Computed properties of Cs2RbI3Br6 (C2/m)

Cs2RbI3Br6 was derived from CsIBr2 (R-3m) by replacing 33.3% of the Cs by Rb in an ordered pattern.

Method
r2SCAN: meta-GGA DFT (VASP), gave the structure
HSE06: hybrid DFT (VASP), relaxed for itself
PBEsol: plane-wave DFT (GPAW), relaxed for itself

Computing times, on virtual CPUs of a shared Intel Xeon server
Method | k-points | One run
r2SCAN (VASP) | 4×3×4 | not given
r2SCAN (GPAW) | 4×3×4 | 5.6 min on 4 CPUs
PBEsol (GPAW) | 4×3×4 | 3.5 min on 2 CPUs
r2SCAN+D3(BJ) (GPAW) | 4×3×4 | 5.7 min on 4 CPUs
TASK (GPAW) | 4×3×4 | 14 min on 4 CPUs
HSE06 (VASP) | 3×2×3 | not given
DSH (VASP) | 2×2×2 | not given
One run is the wall time to compute the 12-atom cell from scratch, at fixed geometry with those k-points, plus any analysis of its bands, orbitals and charges, which differs between methods. One run of DSH (VASP) leaves out the run for its permittivity. Semilocal runs correct the energies, forces and stresses of HSE06 (VASP) for a coarse k-mesh, and a single run's time leaves them out.

Spin-orbit coupling is left out of the properties listed below, though the crystal holds I. The formation energy's elemental references include the Br2 molecule and the I2 molecule. The HSE06 k-mesh is coarse, which can put its gap about 0.05 eV off.

Properties
Property | Method and value
Band gap (eV) | r2SCAN gives 2.11, HSE06 gives 3.02, PBEsol gives 1.73
Formation energy (eV/atom) | r2SCAN gives −1.253, HSE06 gives −1.102, PBEsol gives −1.166
Volume per atom (Å³) | r2SCAN gives 39.90, HSE06 gives 41.71, PBEsol gives 37.90
Harmonic-mean electron mass (m_e) | r2SCAN gives 0.909, HSE06 gives 0.790, PBEsol gives 0.729

In r2SCAN the gap is nearly direct in this ordered cell; the valence edge is mainly I p and Br p; the conduction edge is mainly I p and Br p. The hybrid DSH in the program VASP disagrees on the band gap, giving 3.98 eV.

Stability
At 0 K, the machine-learned potential PET-OMat-S finds no imaginary vibration in a supercell of 48 atoms.

Structure
The crystal is monoclinic (C2/m). Its primitive cell in fractional coordinates:
a, b, c = 6.534, 8.682, 9.437 Å; α, β, γ = 106.46°, 110.26°, 90°
Br 0.1916 0.9012 0.3831
Br 0.5272 0.2298 0.0544
Br 0.8634 0.5806 0.7267
Br 0.4728 0.7702 0.9456
Br 0.8084 0.0988 0.6169
Br 0.1366 0.4194 0.2733
I 0.3321 0.8343 0.6641
I 0.6679 0.1657 0.3359
I 0 0.5 0
Rb 0 0 0
Cs 0.3341 0.3352 0.6681
Cs 0.6659 0.6648 0.3319